Relaxed structures: BaSrSi4

In BaSrSi4, every Sr atom was replaced by Na, Ca, La or Eu. Each began in the structure of BaSrSi4, and the atoms and the lattice relaxed within its symmetry.

BaCaSi4 (P2/m), relaxed in PBEsol (VASP):
{"group": "P2/m", "cell": {"a": 5.082, "b": 3.978, "c": 6.825, "beta": 91.17}, "sites": [["Ba", "1f", 0, 0.5, 0.5], ["Ca", "1a", 0, 0, 0], ["Si", "2m", 0.4499, 0, 0.675], ["Si", "2n", 0.4009, 0.5, 0.1558]]}

BaCaSi4 (P2/m), held on the lattice of BaSrSi4, relaxed in PBEsol (VASP):
{"group": "P2/m", "cell": {"a": 5.129, "b": 4.008, "c": 6.946, "beta": 90.21}, "sites": [["Ba", "1f", 0, 0.5, 0.5], ["Ca", "1a", 0, 0, 0], ["Si", "2m", 0.4486, 0, 0.6751], ["Si", "2n", 0.402, 0.5, 0.1562]]}
